Computed properties of MgHg2Zn2O5 (C2/m)

MgHg2Zn2O5 was built from MgCd2Zn2Te5 (C2/m; itself made from ZnTe by substitution) by replacing Te by O, then replacing Cd by Hg.

Structure relaxed by PBE in the program VASP.

Computing times, on virtual CPUs of a shared server
Method | k-points | One run
PBE (VASP) | 8×8×6 | 2.5 min on 6 CPUs
One run is the wall time to compute the 10-atom cell from scratch, at fixed geometry with those k-points, plus any analysis of its bands, orbitals and charges, which differs between methods.

A machine-learned potential finds that this structure, once disturbed, distorts and gains at least 79 meV per atom. The density of states is a broadened average over interpolated bands, and can be 20% or more from the value at the Fermi level itself.

Method | Formation energy (eV/atom) | Volume per atom (Å³) | Density of states at E_F (states/eV per atom)
PBE | −1.018 | 12.19 | 0.10

It has no band gap in PBE, and the states at the Fermi level are mainly O p. The machine-learned potential SevenNet-l3i5 has no result, as it relaxes the crystal to another structure.

The crystal is monoclinic, C2/m (No. 12), with a = 10.309 Å, b = 4.543 Å, c = 7.132 Å, β = 133.1°. Its sites are Mg 2a (0, 0, 0); Zn 4i (0.2065, 0, 0.604); Hg 4i (0.4031, 0, 0.214); O 4i (0.0793, 0, 0.759), 4i (0.2515, 0, 0.360), 2b (0, 1/2, 0).